Relaxed structures: YSi2

In YSi2, one Y atom in 8 was replaced by Gd, Tb or Dy. All runs used one cell of 24 atoms, in which the atoms and the lattice relaxed.

YSi2 (P6/mmm), relaxed in PBEsol (our DFT code):
{"group": "P6/mmm", "cell": {"a": 4.073, "c": 3.887}, "sites": [["Si", "2d", "1/3", "2/3", 0.5], ["Y", "1a", 0, 0, 0]]}

Gd substituting for Y in YSi2 (P6/mmm), 1 in 8, spin-polarized, relaxed in PBEsol (our DFT code):
{"group": "P6/mmm", "cell": {"a": 8.143, "c": 7.785}, "sites": [["Gd", "1a", 0, 0, 0], ["Si", "4h", "1/3", "2/3", 0.2502], ["Si", "12o", 0.1668, 0.3336, 0.2502], ["Y", "1b", 0, 0, 0.5], ["Y", "3f", 0, 0.5, 0], ["Y", "3g", 0, 0.5, 0.5]]}

Gd substituting for Y in YSi2 (P6/mmm), 1 in 8, spin-polarized, relaxed in r2SCAN (VASP):
{"group": "P6/mmm", "cell": {"a": 8.156, "c": 7.98}, "sites": [["Gd", "1a", 0, 0, 0], ["Si", "4h", "1/3", "2/3", 0.2501], ["Si", "12o", 0.1669, 0.3337, 0.2504], ["Y", "1b", 0, 0, 0.5], ["Y", "3f", 0, 0.5, 0], ["Y", "3g", 0, 0.5, 0.5]]}
